Relaxed structures: Hf2SnGeO8

In Hf2SnGeO8, every Sn atom was replaced by Ti or Pb. Each began in the structure of Hf2SnGeO8, and the atoms and the lattice relaxed within its symmetry.

Hf2SnGeO8 (Cmmm), relaxed in LDA (SIESTA):
{"group": "Cmmm", "cell": {"a": 6.602, "b": 6.668, "c": 6.246}, "sites": [["Ge", "2d", 0, 0, 0.5], ["Hf", "4l", 0, 0.5, 0.2566], ["O", "4g", 0.1921, 0.5, 0], ["O", "4h", 0.2068, 0.5, 0.5], ["O", "8n", 0, 0.1903, 0.2678], ["Sn", "2a", 0, 0, 0]]}

Hf2TiGeO8 (Cmmm), relaxed in LDA (SIESTA):
{"group": "Cmmm", "cell": {"a": 6.49, "b": 6.581, "c": 6.145}, "sites": [["Ge", "2d", 0, 0, 0.5], ["Hf", "4l", 0, 0.5, 0.251], ["O", "4g", 0.2033, 0.5, 0], ["O", "4h", 0.2085, 0.5, 0.5], ["O", "8n", 0, 0.1862, 0.2541], ["Ti", "2a", 0, 0, 0]]}

Hf2PbGeO8 (Cmmm), relaxed in PBEsol (VASP):
{"group": "Cmmm", "cell": {"a": 6.726, "b": 6.739, "c": 6.354}, "sites": [["Ge", "2d", 0, 0, 0.5], ["Hf", "4l", 0, 0.5, 0.2599], ["O", "4g", 0.1848, 0.5, 0], ["O", "4h", 0.2066, 0.5, 0.5], ["O", "8n", 0, 0.192, 0.2787], ["Pb", "2a", 0, 0, 0]]}

Hf2PbGeO8 (Cmmm), relaxed in LDA (SIESTA):
{"group": "Cmmm", "cell": {"a": 6.685, "b": 6.703, "c": 6.362}, "sites": [["Ge", "2d", 0, 0, 0.5], ["Hf", "4l", 0, 0.5, 0.2607], ["O", "4g", 0.1825, 0.5, 0], ["O", "4h", 0.2054, 0.5, 0.5], ["O", "8n", 0, 0.1932, 0.2795], ["Pb", "2a", 0, 0, 0]]}

Hf2TiGeO8 (Cmmm), held on the lattice of Hf2SnGeO8, relaxed in r2SCAN (our DFT code):
{"group": "Cmmm", "cell": {"a": 6.647, "b": 6.713, "c": 6.254}, "sites": [["Ge", "2d", 0, 0, 0.5], ["Hf", "4l", 0, 0.5, 0.2521], ["O", "4g", 0.2029, 0.5, 0], ["O", "4h", 0.2098, 0.5, 0.5], ["O", "8n", 0, 0.1841, 0.2572], ["Ti", "2a", 0, 0, 0]]}

Hf2TiGeO8 (Cmmm), held on the lattice of Hf2SnGeO8, relaxed in PBEsol (VASP):
{"group": "Cmmm", "cell": {"a": 6.645, "b": 6.703, "c": 6.245}, "sites": [["Ge", "2d", 0, 0, 0.5], ["Hf", "4l", 0, 0.5, 0.2515], ["O", "4g", 0.2019, 0.5, 0], ["O", "4h", 0.2076, 0.5, 0.5], ["O", "8n", 0, 0.1849, 0.2559], ["Ti", "2a", 0, 0, 0]]}

Hf2TiGeO8 (Cmmm), held on the lattice of Hf2SnGeO8, relaxed in LDA (SIESTA):
{"group": "Cmmm", "cell": {"a": 6.602, "b": 6.668, "c": 6.246}, "sites": [["Ge", "2d", 0, 0, 0.5], ["Hf", "4l", 0, 0.5, 0.2507], ["O", "4g", 0.2019, 0.5, 0], ["O", "4h", 0.2062, 0.5, 0.5], ["O", "8n", 0, 0.1854, 0.2533], ["Ti", "2a", 0, 0, 0]]}
